Tetragonal InB4N5 from first principles

This crystal was built from AlB4N5 (I-4m2; itself made from BN by substitution) by replacing Al by In.

r2SCAN: meta-GGA DFT (our DFT code), gave the structure
G0W0@r2SCAN: many-body GW (VASP), at the r2SCAN geometry

Computing times, on virtual CPUs of a shared Intel Xeon server
Method | k-points | One run
r2SCAN (our DFT code) | 11×11×11 | 3.3 min on 1 CPU
LAK (VASP) | 11×11×11 | not given
DD-RSH-CAM (VASP) | 6×6×6 | not given
HSE06 (our DFT code) | 10×10×10 | 1.8 min on 8 CPUs
G0W0@r2SCAN (VASP) | 6×6×6 | not given
One run is the wall time to compute the 10-atom cell from scratch, at fixed geometry with those k-points, plus any analysis of its bands, orbitals and charges, which differs between methods. One run of DD-RSH-CAM (VASP) leaves out the run for its permittivity.

The G0W0@r2SCAN gap is rough, as its basis and k-mesh aren't fully converged.

The crystal is tetragonal (I-4m2). Its primitive cell in JSON:
{"lattice_angstrom": [[0.0, -2.6903, 0.0], [-2.6903, 0.0, 0.0], [1.3451, -1.3451, -10.183]], "species": ["B", "B", "B", "B", "N", "N", "N", "N", "N", "In"], "fractional": [[0.6193, 0.3807, 0.7614], [0.3807, 0.6193, 0.2386], [0.7933, 0.2067, 0.4135], [0.2067, 0.7933, 0.5865], [0.0788, 0.4212, 0.8423], [0.4212, 0.0788, 0.1577], [0.8365, 0.6635, 0.3271], [0.25, 0.25, 0.5], [0.6635, 0.8365, 0.6729], [0.0, 0.0, 0.0]]}

At 0 K, r2SCAN finds no imaginary vibration at the zone centre.

Property | Method and value
Band gap (eV) | r2SCAN gives 1.86, G0W0@r2SCAN gives 2.78
Formation energy (eV/atom) | r2SCAN gives −0.685
Volume per atom (Å³) | r2SCAN gives 7.37
Highest TO phonon at Γ (cm⁻¹) | r2SCAN gives 1153

In r2SCAN the valence edge is mainly N p. LDA in the program VASP disagrees on the formation energy, giving −0.960 eV/atom. The tight-binding model GFN1-xTB disagrees on the volume per atom, giving 7.91 Å³. QSGW in the program VASP has no result, as its cycles of GW didn't settle.